Computed properties of AsNbO4 (P-4m2)

AsNbO4 was derived from BiNbO4 (P-4m2; itself made from HfO2 by substitution) by replacing Bi by As.

Method
The geometry is from PBEsol (GPAW, 800 eV cutoff) under symmetry constraints. Single-point runs followed with r2SCAN (VASP). Values from the machine-learned potential MACE-MPA-0 follow a separate relaxation.

Computing times, on virtual CPUs of a shared server
Method | k-points | One run
PBEsol (GPAW) | 10×10×6 | 3.3 min on 2 CPUs
r2SCAN (VASP) | 10×10×6 | not given
MACE-MPA-0 | n/a | under 1 s on 1 CPU
One run is the wall time to compute the 6-atom cell from scratch, at fixed geometry with those k-points, plus any analysis of its bands, orbitals and charges, which differs between methods.

A machine-learned potential finds that this structure, once disturbed, distorts and gains at least 233 meV per atom.

Properties
Property | Method and value
Band gap (eV) | PBEsol gives 0.03, r2SCAN gives 0.16
Formation energy (eV/atom) | PBEsol gives −1.834, MACE-MPA-0 gives −1.873
Volume per atom (Å³) | PBEsol gives 10.80, MACE-MPA-0 gives 11.49

Stability
At 0 K, MACE-MPA-0 finds it unstable, with imaginary vibration at the zone centre (down to 159i cm⁻¹).

Structure
Tetragonal, P-4m2 (No. 115), with a = 3.496 Å, c = 5.305 Å
O 2g (1/2, 0, 0.293), 2g (0, 1/2, 0.166)
Nb 1a (0, 0, 0)
As 1c (1/2, 1/2, 1/2)